Tetragonal La2W from first principles

This crystal was modelled from U2Mo (I4/mmm) by replacing Mo by W, then replacing U by La.

r2SCAN: meta-GGA DFT (our DFT code), gave the structure
HSE06: hybrid DFT (our DFT code), relaxed for itself
PBEsol: plane-wave DFT (our DFT code), relaxed for itself
PET-MAD-S 1.6: machine-learned potential, relaxed for itself

Computing times, on virtual CPUs of a shared Intel Xeon server
Method | k-points | One run
r2SCAN (our DFT code) | 12×12×12 | 2 min on 1 CPU
r2SCAN (VASP) | 12×12×12 | not given
PBEsol (our DFT code) | 12×12×12 | 65 s on 1 CPU
r2SCAN+SOC (our DFT code) | 12×12×12 | 4.6 min on 2 CPUs
rMS-RPBEl (VASP) | 12×12×12 | not given
HSE03 (our DFT code) | 10×10×10 | 3.9 min on 16 CPUs
HSE06 (our DFT code) | 10×10×10 | 3.3 min on 12 CPUs
PET-MAD-S 1.6 | n/a | under 1 s on 1 CPU
One run is the wall time to compute the 3-atom cell from scratch, at fixed geometry with those k-points, plus any analysis of its bands, orbitals and charges, which differs between methods.

The cell's proportions changed by 43% as it relaxed. A machine-learned potential finds that this structure, once disturbed, distorts and gains at least 31 meV per atom. HSE06 tends to make a metal's bands too wide and its moments too large, so a GGA is often nearer to measurement. The density of states is a broadened average over interpolated bands, and can be 20% or more from the value at the Fermi level itself.

Property | Method and value
Formation energy (eV/atom) | r2SCAN gives 0.621, HSE06 gives 0.707, PBEsol gives 0.573, PET-MAD-S 1.6 gives 0.594
Volume per atom (Å³) | r2SCAN gives 29.83, HSE06 gives 30.32, PBEsol gives 27.69, PET-MAD-S 1.6 gives 27.92
Bulk modulus (GPa) | PBEsol gives 33
Density of states at E_F (states/eV per atom) | r2SCAN gives 1.20, HSE06 gives 1.02, PBEsol gives 1.16
Shear modulus (GPa) | PBEsol gives 8
Debye temperature from elasticity (K) | PBEsol gives 100

It has no band gap in r2SCAN, and the states at the Fermi level are mainly La d and W d. It has none in HSE03 or HSE06 either.

At 0 K, PBEsol finds it unstable, with imaginary vibration at the zone centre (down to 66i cm⁻¹). In r2SCAN it is unstable against its elements.

The crystal is tetragonal (I4/mmm). Its primitive cell in extended XYZ format, in Å:
3
Lattice="0 -3.5091 0 -3.5091 0 0 -1.7545 -1.7545 -7.2679" pbc="T T T"
W 0 0 0
La -1.755 -1.755 -1.836
La -3.509 -3.509 -5.432